Computed properties of Au5Zn4Pb (P4/mmm)

Au5Zn4Pb was built from Au5Zn4Ge (P4/mmm) by replacing Ge by Pb.

Method
r2SCAN: meta-GGA DFT (our DFT code), gave the structure
PBEsol: plane-wave DFT (our DFT code), relaxed for itself

Computing times, on virtual CPUs of a shared AMD EPYC server
Method | k-points | One run
r2SCAN (our DFT code) | 10×10×2 | 74 s on 1 CPU
r2SCAN (GPAW) | 10×10×2 | not given
PBEsol (our DFT code) | 10×10×2 | 50 s on 1 CPU
LAK (VASP) | 10×10×2 | not given
HSE06 (our DFT code) | 10×10×2 | 33 s on 8 CPUs
One run is the wall time to compute the 10-atom cell from scratch, at fixed geometry with those k-points, plus any analysis of its bands, orbitals and charges, which differs between methods.

A machine-learned potential finds that this structure, once disturbed, distorts and gains at least 5 meV per atom. The density of states is a broadened average over interpolated bands, and can be 20% or more from the value at the Fermi level itself.

Properties
Property | Method and value
Formation energy (eV/atom) | r2SCAN gives −0.164, PBEsol gives −0.166
Volume per atom (Å³) | r2SCAN gives 17.31, PBEsol gives 16.88
Bulk modulus (GPa) | PBEsol gives 114
Density of states at E_F (states/eV per atom) | r2SCAN gives 0.26, PBEsol gives 0.27
Highest phonon at Γ (cm⁻¹) | PBEsol gives 162

It has no band gap in r2SCAN. It has none in HSE06 either. The machine-learned potential PET-OMat-S has no result, as it relaxes the crystal to another structure.

Stability
At 0 K, PBEsol finds no imaginary vibration at the zone centre.

Structure
data_Au5Zn4Pb
_symmetry_space_group_name_H-M 'P4/mmm'
_symmetry_Int_Tables_number 123
_cell_length_a 3.21
_cell_length_b 3.21
_cell_length_c 16.796
_cell_angle_alpha 90
_cell_angle_beta 90
_cell_angle_gamma 90
loop_
_atom_site_label
_atom_site_fract_x
_atom_site_fract_y
_atom_site_fract_z
Zn1 0.5 0.5 0.0899
Zn2 0.5 0.5 0.2737
Pb1 0.5 0.5 0.5
Au1 0 0 0
Au2 0 0 0.1803
Au3 0 0 0.3591